Relaxed structures: Pb2Sn4S3Se3

In Pb2Sn4S3Se3, one Se atom in 9 (next to 6 Sn) was replaced by Cl, As or Te. All runs used one cell of 36 atoms, in which the atoms and the lattice relaxed.

Pb2Sn4S3Se3 (P-3m1), relaxed in PBEsol (our DFT code):
{"group": "P-3m1", "cell": {"a": 4.164, "c": 20.417}, "sites": [["Pb", "2c", 0, 0, 0.2468], ["S", "1b", 0, 0, 0.5], ["S", "2d", "1/3", "2/3", 0.163], ["Se", "1a", 0, 0, 0], ["Se", "2d", "1/3", "2/3", 0.6626], ["Sn", "2d", "1/3", "2/3", 0.4219], ["Sn", "2d", "1/3", "2/3", 0.9147]]}

Pb2Sn4S3Se3 (P-3m1), relaxed in SOGGA11 (VASP):
{"group": "P-3m1", "cell": {"a": 4.146, "c": 20.306}, "sites": [["Pb", "2c", 0, 0, 0.2468], ["S", "1b", 0, 0, 0.5], ["S", "2d", "1/3", "2/3", 0.1621], ["Se", "1a", 0, 0, 0], ["Se", "2d", "1/3", "2/3", 0.6612], ["Sn", "2d", "1/3", "2/3", 0.423], ["Sn", "2d", "1/3", "2/3", 0.915]]}

Pb2Sn4S3Se3 (P-3m1), relaxed in AM05 (VASP):
{"group": "P-3m1", "cell": {"a": 4.17, "c": 20.44}, "sites": [["Pb", "2c", 0, 0, 0.2468], ["S", "1b", 0, 0, 0.5], ["S", "2d", "1/3", "2/3", 0.163], ["Se", "1a", 0, 0, 0], ["Se", "2d", "1/3", "2/3", 0.6625], ["Sn", "2d", "1/3", "2/3", 0.4219], ["Sn", "2d", "1/3", "2/3", 0.9148]]}

Pb2Sn4S3Se3 (P-3m1), relaxed in r2SCAN+SOC (our DFT code):
{"group": "P-3m1", "cell": {"a": 4.206, "c": 20.646}, "sites": [["Pb", "2c", 0, 0, 0.247], ["S", "1b", 0, 0, 0.5], ["S", "2d", "1/3", "2/3", 0.8375], ["Se", "1a", 0, 0, 0], ["Se", "2d", "1/3", "2/3", 0.3378], ["Sn", "2d", "1/3", "2/3", 0.0852], ["Sn", "2d", "1/3", "2/3", 0.5784]]}

Pb2Sn4S3Se3 (P-3m1), relaxed in HSE06 (our DFT code):
{"group": "P-3m1", "cell": {"a": 4.212, "c": 20.629}, "sites": [["Pb", "2c", 0, 0, 0.247], ["S", "1b", 0, 0, 0.5], ["S", "2d", "1/3", "2/3", 0.1633], ["Se", "1a", 0, 0, 0], ["Se", "2d", "1/3", "2/3", 0.6629], ["Sn", "2d", "1/3", "2/3", 0.4217], ["Sn", "2d", "1/3", "2/3", 0.9148]]}

Pb2Sn4S3Se3 (P-3m1), relaxed in HISS+SOC (our DFT code):
{"group": "P-3m1", "cell": {"a": 4.195, "c": 20.573}, "sites": [["Pb", "2c", 0, 0, 0.2471], ["S", "1b", 0, 0, 0.5], ["S", "2d", "1/3", "2/3", 0.8371], ["Se", "1a", 0, 0, 0], ["Se", "2d", "1/3", "2/3", 0.3373], ["Sn", "2d", "1/3", "2/3", 0.0853], ["Sn", "2d", "1/3", "2/3", 0.5787]]}

Pb2Sn4S3Se3 (P-3m1), relaxed in LDA (CP2K):
{"group": "P-3m1", "cell": {"a": 4.12, "c": 20.191}, "sites": [["Pb", "2c", 0, 0, 0.2469], ["S", "1b", 0, 0, 0.5], ["S", "2d", "1/3", "2/3", 0.1638], ["Se", "1a", 0, 0, 0], ["Se", "2d", "1/3", "2/3", 0.6634], ["Sn", "2d", "1/3", "2/3", 0.4213], ["Sn", "2d", "1/3", "2/3", 0.9144]]}

Cl substituting for Se (next to 6 Sn) in Pb2Sn4S3Se3 (P-3m1), 1 in 9, relaxed in r2SCAN (our DFT code):
{"group": "P-31m", "cell": {"a": 7.286, "c": 21.021}, "sites": [["Cl", "1a", 0, 0, 0], ["Pb", "2e", 0, 0, 0.2513], ["Pb", "4h", "1/3", "2/3", 0.2491], ["S", "1b", 0, 0, 0.5], ["S", "2d", "1/3", "2/3", 0.5], ["S", "6k", 0, 0.3467, 0.8373], ["Se", "2c", "1/3", "2/3", 0], ["Se", "6k", 0, 0.3288, 0.3376], ["Sn", "6k", 0, 0.3336, 0.5776], ["Sn", "6k", 0, 0.3483, 0.0879]]}

Cl substituting for Se (next to 6 Sn) in Pb2Sn4S3Se3 (P-3m1), 1 in 9, relaxed in PBEsol (our DFT code):
{"group": "P-31m", "cell": {"a": 7.187, "c": 20.79}, "sites": [["Cl", "1a", 0, 0, 0], ["Pb", "2e", 0, 0, 0.2496], ["Pb", "4h", "1/3", "2/3", 0.2492], ["S", "1b", 0, 0, 0.5], ["S", "2d", "1/3", "2/3", 0.5], ["S", "6k", 0, 0.341, 0.8373], ["Se", "2c", "1/3", "2/3", 0], ["Se", "6k", 0, 0.3306, 0.3378], ["Sn", "6k", 0, 0.3337, 0.5775], ["Sn", "6k", 0, 0.3459, 0.0878]]}

Cl substituting for Se (next to 6 Sn) in Pb2Sn4S3Se3 (P-3m1), 1 in 9, relaxed in SOGGA11 (VASP):
{"group": "P-31m", "cell": {"a": 7.097, "c": 20.915}, "sites": [["Cl", "1a", 0, 0, 0], ["Pb", "2e", 0, 0, 0.2487], ["Pb", "4h", "1/3", "2/3", 0.2497], ["S", "1b", 0, 0, 0.5], ["S", "2d", "1/3", "2/3", 0.5], ["S", "6k", 0, 0.338, 0.8373], ["Se", "2c", "1/3", "2/3", 0], ["Se", "6k", 0, 0.3317, 0.3397], ["Sn", "6k", 0, 0.3338, 0.5766], ["Sn", "6k", 0, 0.3419, 0.0874]]}

Cl substituting for Se (next to 6 Sn) in Pb2Sn4S3Se3 (P-3m1), 1 in 9, relaxed in r2SCAN+SOC (our DFT code):
{"group": "P-31m", "cell": {"a": 7.317, "c": 20.801}, "sites": [["Cl", "1a", 0, 0, 0], ["Pb", "2e", 0, 0, 0.2521], ["Pb", "4h", "1/3", "2/3", 0.249], ["S", "1b", 0, 0, 0.5], ["S", "2d", "1/3", "2/3", 0.5], ["S", "6k", 0, 0.3488, 0.838], ["Se", "2c", "1/3", "2/3", 0], ["Se", "6k", 0, 0.3291, 0.3382], ["Sn", "6k", 0, 0.3337, 0.5775], ["Sn", "6k", 0, 0.3475, 0.0881]]}

Cl substituting for Se (next to 6 Sn) in Pb2Sn4S3Se3 (P-3m1), 1 in 9, relaxed in LDA (CP2K):
{"group": "P-31m", "cell": {"a": 7.109, "c": 20.555}, "sites": [["Cl", "1a", 0, 0, 0], ["Pb", "2e", 0, 0, 0.2497], ["Pb", "4h", "1/3", "2/3", 0.249], ["S", "1b", 0, 0, 0.5], ["S", "2d", "1/3", "2/3", 0.5], ["S", "6k", 0, 0.3413, 0.8366], ["Se", "2c", "1/3", "2/3", 0], ["Se", "6k", 0, 0.3305, 0.3369], ["Sn", "6k", 0, 0.3337, 0.5782], ["Sn", "6k", 0, 0.3447, 0.088]]}

As substituting for Se (next to 6 Sn) in Pb2Sn4S3Se3 (P-3m1), 1 in 9, relaxed in r2SCAN (our DFT code):
{"group": "P-31m", "cell": {"a": 7.303, "c": 20.551}, "sites": [["As", "1a", 0, 0, 0], ["Pb", "2e", 0, 0, 0.246], ["Pb", "4h", "1/3", "2/3", 0.2444], ["S", "1b", 0, 0, 0.5], ["S", "2d", "1/3", "2/3", 0.5], ["S", "6k", 0, 0.3252, 0.837], ["Se", "2c", "1/3", "2/3", 0], ["Se", "6k", 0, 0.3376, 0.3369], ["Sn", "6k", 0, 0.3195, 0.0821], ["Sn", "6k", 0, 0.3326, 0.579]]}

As substituting for Se (next to 6 Sn) in Pb2Sn4S3Se3 (P-3m1), 1 in 9, relaxed in PBEsol (our DFT code):
{"group": "P-31m", "cell": {"a": 7.211, "c": 20.336}, "sites": [["As", "1a", 0, 0, 0], ["Pb", "2e", 0, 0, 0.2454], ["Pb", "4h", "1/3", "2/3", 0.2447], ["S", "1b", 0, 0, 0.5], ["S", "2d", "1/3", "2/3", 0.5], ["S", "6k", 0, 0.3285, 0.8372], ["Se", "2c", "1/3", "2/3", 0], ["Se", "6k", 0, 0.3357, 0.3371], ["Sn", "6k", 0, 0.3224, 0.0826], ["Sn", "6k", 0, 0.333, 0.5788]]}

As substituting for Se (next to 6 Sn) in Pb2Sn4S3Se3 (P-3m1), 1 in 9, relaxed in SOGGA11 (VASP):
{"group": "P-31m", "cell": {"a": 7.184, "c": 20.203}, "sites": [["As", "1a", 0, 0, 0], ["Pb", "2e", 0, 0, 0.2458], ["Pb", "4h", "1/3", "2/3", 0.2449], ["S", "1b", 0, 0, 0.5], ["S", "2d", "1/3", "2/3", 0.5], ["S", "6k", 0, 0.3297, 0.8385], ["Se", "2c", "1/3", "2/3", 0], ["Se", "6k", 0, 0.3351, 0.3383], ["Sn", "6k", 0, 0.3266, 0.0831], ["Sn", "6k", 0, 0.3329, 0.5775]]}

As substituting for Se (next to 6 Sn) in Pb2Sn4S3Se3 (P-3m1), 1 in 9, relaxed in r2SCAN+SOC (our DFT code):
{"group": "P-31m", "cell": {"a": 7.287, "c": 20.547}, "sites": [["As", "1a", 0, 0, 0], ["Pb", "2e", 0, 0, 0.2451], ["Pb", "4h", "1/3", "2/3", 0.2449], ["S", "1b", 0, 0, 0.5], ["S", "2d", "1/3", "2/3", 0.5], ["S", "6k", 0, 0.3252, 0.8376], ["Se", "2c", "1/3", "2/3", 0], ["Se", "6k", 0, 0.3373, 0.3374], ["Sn", "6k", 0, 0.3204, 0.0823], ["Sn", "6k", 0, 0.3329, 0.5791]]}

As substituting for Se (next to 6 Sn) in Pb2Sn4S3Se3 (P-3m1), 1 in 9, relaxed in LDA (CP2K):
{"group": "P-31m", "cell": {"a": 7.133, "c": 20.108}, "sites": [["As", "1a", 0, 0, 0], ["Pb", "2e", 0, 0, 0.2453], ["Pb", "4h", "1/3", "2/3", 0.245], ["S", "1b", 0, 0, 0.5], ["S", "2d", "1/3", "2/3", 0.5], ["S", "6k", 0, 0.329, 0.8364], ["Se", "2c", "1/3", "2/3", 0], ["Se", "6k", 0, 0.3355, 0.3364], ["Sn", "6k", 0, 0.3225, 0.0828], ["Sn", "6k", 0, 0.333, 0.5794]]}

Te substituting for Se (next to 6 Sn) in Pb2Sn4S3Se3 (P-3m1), 1 in 9, relaxed in r2SCAN (our DFT code):
{"group": "P-31m", "cell": {"a": 7.325, "c": 20.719}, "sites": [["Pb", "2e", 0, 0, 0.2479], ["Pb", "4h", "1/3", "2/3", 0.2491], ["S", "1b", 0, 0, 0.5], ["S", "2d", "1/3", "2/3", 0.5], ["S", "6k", 0, 0.3283, 0.8345], ["Se", "2c", "1/3", "2/3", 0], ["Se", "6k", 0, 0.3347, 0.3384], ["Sn", "6k", 0, 0.3334, 0.5778], ["Sn", "6k", 0, 0.3433, 0.088], ["Te", "1a", 0, 0, 0]]}

Te substituting for Se (next to 6 Sn) in Pb2Sn4S3Se3 (P-3m1), 1 in 9, relaxed in PBEsol (our DFT code):
{"group": "P-31m", "cell": {"a": 7.238, "c": 20.476}, "sites": [["Pb", "2e", 0, 0, 0.2484], ["Pb", "4h", "1/3", "2/3", 0.2487], ["S", "1b", 0, 0, 0.5], ["S", "2d", "1/3", "2/3", 0.5], ["S", "6k", 0, 0.3281, 0.8346], ["Se", "2c", "1/3", "2/3", 0], ["Se", "6k", 0, 0.3346, 0.3386], ["Sn", "6k", 0, 0.3333, 0.5775], ["Sn", "6k", 0, 0.3436, 0.0883], ["Te", "1a", 0, 0, 0]]}

Te substituting for Se (next to 6 Sn) in Pb2Sn4S3Se3 (P-3m1), 1 in 9, relaxed in SOGGA11 (VASP):
{"group": "P-31m", "cell": {"a": 7.207, "c": 20.349}, "sites": [["Pb", "2e", 0, 0, 0.2495], ["Pb", "4h", "1/3", "2/3", 0.2483], ["S", "1b", 0, 0, 0.5], ["S", "2d", "1/3", "2/3", 0.5], ["S", "6k", 0, 0.326, 0.8354], ["Se", "2c", "1/3", "2/3", 0], ["Se", "6k", 0, 0.3352, 0.34], ["Sn", "6k", 0, 0.333, 0.5763], ["Sn", "6k", 0, 0.3445, 0.0883], ["Te", "1a", 0, 0, 0]]}

Te substituting for Se (next to 6 Sn) in Pb2Sn4S3Se3 (P-3m1), 1 in 9, relaxed in AM05 (VASP):
{"group": "P-31m", "cell": {"a": 7.247, "c": 20.5}, "sites": [["Pb", "2e", 0, 0, 0.2483], ["Pb", "4h", "1/3", "2/3", 0.2487], ["S", "1b", 0, 0, 0.5], ["S", "2d", "1/3", "2/3", 0.5], ["S", "6k", 0, 0.3283, 0.8346], ["Se", "2c", "1/3", "2/3", 0], ["Se", "6k", 0, 0.3345, 0.3386], ["Sn", "6k", 0, 0.3333, 0.5775], ["Sn", "6k", 0, 0.3436, 0.0883], ["Te", "1a", 0, 0, 0]]}

Te substituting for Se (next to 6 Sn) in Pb2Sn4S3Se3 (P-3m1), 1 in 9, relaxed in r2SCAN+SOC (our DFT code):
{"group": "P-31m", "cell": {"a": 7.312, "c": 20.706}, "sites": [["Pb", "2e", 0, 0, 0.2475], ["Pb", "4h", "1/3", "2/3", 0.2493], ["S", "1b", 0, 0, 0.5], ["S", "2d", "1/3", "2/3", 0.5], ["S", "6k", 0, 0.3283, 0.8351], ["Se", "2c", "1/3", "2/3", 0], ["Se", "6k", 0, 0.3346, 0.3389], ["Sn", "6k", 0, 0.3333, 0.5779], ["Sn", "6k", 0, 0.3432, 0.0882], ["Te", "1a", 0, 0, 0]]}

Te substituting for Se (next to 6 Sn) in Pb2Sn4S3Se3 (P-3m1), 1 in 9, relaxed in HSE06 (our DFT code) (doubtful: the run may have ended in a false, metastable or unconverged electronic or spin state):
{"group": "P-31m", "cell": {"a": 7.368, "c": 20.818}, "sites": [["Pb", "2e", 0, 0, 0.2461], ["Pb", "4h", "1/3", "2/3", 0.25], ["S", "1b", 0, 0, 0.5], ["S", "2d", "1/3", "2/3", 0.5], ["S", "6k", 0, 0.3246, 0.8344], ["Se", "2c", "1/3", "2/3", 0], ["Se", "6k", 0, 0.3381, 0.3376], ["Sn", "6k", 0, 0.3327, 0.5781], ["Sn", "6k", 0, 0.3429, 0.088], ["Te", "1a", 0, 0, 0]]}

Te substituting for Se (next to 6 Sn) in Pb2Sn4S3Se3 (P-3m1), 1 in 9, relaxed in HISS+SOC (our DFT code):
{"group": "P-31m", "cell": {"a": 7.29, "c": 20.638}, "sites": [["Pb", "2e", 0, 0, 0.247], ["Pb", "4h", "1/3", "2/3", 0.2497], ["S", "1b", 0, 0, 0.5], ["S", "2d", "1/3", "2/3", 0.5], ["S", "6k", 0, 0.3276, 0.8349], ["Se", "2c", "1/3", "2/3", 0], ["Se", "6k", 0, 0.3352, 0.3384], ["Sn", "6k", 0, 0.3332, 0.5781], ["Sn", "6k", 0, 0.343, 0.0882], ["Te", "1a", 0, 0, 0]]}

Te substituting for Se (next to 6 Sn) in Pb2Sn4S3Se3 (P-3m1), 1 in 9, relaxed in LDA (CP2K):
{"group": "P-31m", "cell": {"a": 7.162, "c": 20.25}, "sites": [["Pb", "2e", 0, 0, 0.2485], ["Pb", "4h", "1/3", "2/3", 0.2488], ["S", "1b", 0, 0, 0.5], ["S", "2d", "1/3", "2/3", 0.5], ["S", "6k", 0, 0.3279, 0.8337], ["Se", "2c", "1/3", "2/3", 0], ["Se", "6k", 0, 0.3345, 0.3377], ["Sn", "6k", 0, 0.3334, 0.5782], ["Sn", "6k", 0, 0.3435, 0.0887], ["Te", "1a", 0, 0, 0]]}
